Relaxed structures: Hf2Sn2S7Se

A uniaxial stress strained Hf2Sn2S7Se along [001]. Positive strain is tensile. Indices refer to the conventional cell of the ordered crystal (Cm). The atoms and the rest of the lattice relaxed, so that the only stress is the imposed one.

Hf2Sn2S7Se (Cm), +1% uniaxial strain along [001], relaxed in r2SCAN (VASP):
{"group": "Cm", "cell": {"a": 12.826, "b": 7.358, "c": 7.433, "beta": 124.91}, "sites": [["Hf", "4b", 0.1231, 0.2464, 0.6331], ["S", "2a", 0.1186, 0.5, 0.8582], ["S", "2a", 0.1209, 0, 0.3885], ["S", "2a", 0.1297, 0, 0.8737], ["S", "4b", 0.3687, 0.2424, 0.866], ["S", "4b", 0.3786, 0.2402, 0.3761], ["Se", "2a", 0.1384, 0.5, 0.3855], ["Sn", "2a", 0.3677, 0, 0.6154], ["Sn", "2a", 0.384, 0, 0.1282]]}

Hf2Sn2S7Se (Cm), +1% uniaxial strain along [001], relaxed in PBEsol (GPAW):
{"group": "Cm", "cell": {"a": 12.713, "b": 7.264, "c": 7.361, "beta": 124.79}, "sites": [["Hf", "4b", 0.1224, 0.2464, 0.6373], ["S", "2a", 0.1143, 0, 0.3813], ["S", "2a", 0.1162, 0.5, 0.8625], ["S", "2a", 0.1323, 0, 0.8822], ["S", "4b", 0.3692, 0.2463, 0.8633], ["S", "4b", 0.3774, 0.2437, 0.3714], ["Se", "2a", 0.1467, 0.5, 0.3939], ["Sn", "2a", 0.3616, 0, 0.6057], ["Sn", "2a", 0.3908, 0, 0.1304]]}

Hf2Sn2S7Se (Cm), +2% uniaxial strain along [001], relaxed in r2SCAN (VASP):
{"group": "Cm", "cell": {"a": 12.826, "b": 7.36, "c": 7.506, "beta": 125.31}, "sites": [["Hf", "4b", 0.123, 0.2465, 0.6324], ["S", "2a", 0.1197, 0.5, 0.8572], ["S", "2a", 0.1205, 0, 0.3899], ["S", "2a", 0.1289, 0, 0.8707], ["S", "4b", 0.3696, 0.2415, 0.867], ["S", "4b", 0.3777, 0.2392, 0.3756], ["Se", "2a", 0.1388, 0.5, 0.3879], ["Sn", "2a", 0.3683, 0, 0.6164], ["Sn", "2a", 0.3832, 0, 0.1277]]}

Hf2Sn2S7Se (Cm), +2% uniaxial strain along [001], relaxed in PBEsol (GPAW):
{"group": "Cm", "cell": {"a": 12.712, "b": 7.266, "c": 7.434, "beta": 125.21}, "sites": [["Hf", "4b", 0.1222, 0.2465, 0.6357], ["S", "2a", 0.1144, 0, 0.3828], ["S", "2a", 0.1181, 0.5, 0.8616], ["S", "2a", 0.1309, 0, 0.8779], ["S", "4b", 0.3702, 0.2454, 0.865], ["S", "4b", 0.3763, 0.2426, 0.3713], ["Se", "2a", 0.1467, 0.5, 0.3954], ["Sn", "2a", 0.3632, 0, 0.6085], ["Sn", "2a", 0.3892, 0, 0.1298]]}

Hf2Sn2S7Se (Cm), +3% uniaxial strain along [001], relaxed in r2SCAN (VASP):
{"group": "Cm", "cell": {"a": 12.823, "b": 7.362, "c": 7.58, "beta": 125.72}, "sites": [["Hf", "4b", 0.123, 0.2465, 0.6319], ["S", "2a", 0.1199, 0, 0.3913], ["S", "2a", 0.1207, 0.5, 0.8562], ["S", "2a", 0.128, 0, 0.8677], ["S", "4b", 0.3706, 0.2407, 0.868], ["S", "4b", 0.3768, 0.2382, 0.375], ["Se", "2a", 0.1393, 0.5, 0.3904], ["Sn", "2a", 0.3688, 0, 0.6172], ["Sn", "2a", 0.3827, 0, 0.1274]]}

Hf2Sn2S7Se (Cm), +3% uniaxial strain along [001], relaxed in PBEsol (GPAW):
{"group": "Cm", "cell": {"a": 12.713, "b": 7.259, "c": 7.507, "beta": 125.6}, "sites": [["Hf", "4b", 0.1222, 0.2466, 0.635], ["S", "2a", 0.1144, 0, 0.3846], ["S", "2a", 0.1197, 0.5, 0.8613], ["S", "2a", 0.1296, 0, 0.8748], ["S", "4b", 0.371, 0.2449, 0.8657], ["S", "4b", 0.3756, 0.2419, 0.371], ["Se", "2a", 0.1466, 0.5, 0.3969], ["Sn", "2a", 0.3642, 0, 0.61], ["Sn", "2a", 0.388, 0, 0.1288]]}

Hf2Sn2S7Se (Cm), +3% uniaxial strain along [001], other dimensions held, relaxed in r2SCAN (VASP):
{"group": "Cm", "cell": {"a": 12.946, "b": 7.359, "c": 7.58, "beta": 125.28}, "sites": [["Hf", "4b", 0.123, 0.2464, 0.6322], ["S", "2a", 0.1184, 0.5, 0.8541], ["S", "2a", 0.1221, 0, 0.3933], ["S", "2a", 0.1301, 0, 0.8699], ["S", "4b", 0.3681, 0.2409, 0.8656], ["S", "4b", 0.3793, 0.2385, 0.3775], ["Se", "2a", 0.137, 0.5, 0.3875], ["Sn", "2a", 0.3686, 0, 0.617], ["Sn", "2a", 0.3831, 0, 0.1277]]}

Hf2Sn2S7Se (Cm), +3% uniaxial strain along [001], other dimensions held, relaxed in PBEsol (GPAW):
{"group": "Cm", "cell": {"a": 12.845, "b": 7.261, "c": 7.507, "beta": 125.15}, "sites": [["Hf", "4b", 0.1223, 0.2465, 0.6357], ["S", "2a", 0.1168, 0, 0.387], ["S", "2a", 0.117, 0.5, 0.8588], ["S", "2a", 0.1321, 0, 0.8774], ["S", "4b", 0.3682, 0.2448, 0.8627], ["S", "4b", 0.3785, 0.242, 0.3738], ["Se", "2a", 0.1439, 0.5, 0.394], ["Sn", "2a", 0.3637, 0, 0.6092], ["Sn", "2a", 0.3886, 0, 0.1293]]}
